Triclinic Nb3Mo2WRu3Ni3 from first principles

Nb3Mo2WRu3Ni3 was modelled from NbMoRuNi (Pmmm; itself made from NbRu3 by substitution) by replacing 33.3% of the Mo by W in an ordered pattern.

r2SCAN: meta-GGA DFT, gave the structure
HSE06: hybrid DFT, relaxed for itself
PBEsol: plane-wave DFT, relaxed for itself

Computing times, on virtual CPUs of a shared Intel Xeon server
Method | k-points | One run
r2SCAN | 7×7×5 | 3 min on 2 CPUs
PBEsol | 7×7×5 | 2.6 min on 1 CPU
r2SCAN+rVV10 | 7×7×5 | 2.8 min on 2 CPUs
HSE06 | 7×7×5 | 2.9 min on 12 CPUs
One run is the wall time to compute the 12-atom cell from scratch, at fixed geometry with those k-points, plus any analysis of its bands, orbitals and charges, which differs between methods.

The properties listed below are for a state with no moment on Ni. HSE06 tends to make a metal's bands too wide and its moments too large, so a GGA is often nearer to measurement. The density of states is a broadened average over interpolated bands, and can be 20% or more from the value at the Fermi level itself. The k-mesh alone can make changes of about 3% in the density of states, so its trend here is hardly resolved.

Formation energy (eV/atom): r2SCAN gives −0.089, HSE06 gives −0.078, PBEsol gives −0.102
Volume per atom (Å³): r2SCAN gives 14.28, HSE06 gives 14.09, PBEsol gives 14.05
Bulk modulus (GPa): PBEsol gives 261
Density of states within 0.4 eV of E_F (states/eV per atom): r2SCAN gives 0.74, HSE06 gives 0.58, PBEsol gives 0.78

It has no band gap in r2SCAN. It has none in HSE06 either.

At 0 K, r2SCAN finds no imaginary vibration at the zone centre, though the machine-learned potential SevenNet-l3i5 finds it unstable, with imaginary vibration at the zone centre (down to 31i cm⁻¹).

data_Nb3Mo2WRu3Ni3
_symmetry_space_group_name_H-M 'P-1'
_symmetry_Int_Tables_number 2
_cell_length_a 5.405
_cell_length_b 5.454
_cell_length_c 6.673
_cell_angle_alpha 88.6
_cell_angle_beta 89.44
_cell_angle_gamma 60.62
loop_
_atom_site_label
_atom_site_fract_x
_atom_site_fract_y
_atom_site_fract_z
Ni1 0.6693 0.1667 0.3317
Ni2 0 0.5 0
Nb1 0.1686 0.1693 0.3362
Nb2 0.5 0.5 0
W1 0 0 0
Mo1 0.333 0.3326 0.6652
Ru1 0.1676 0.6686 0.3323
Ru2 0.5 0 0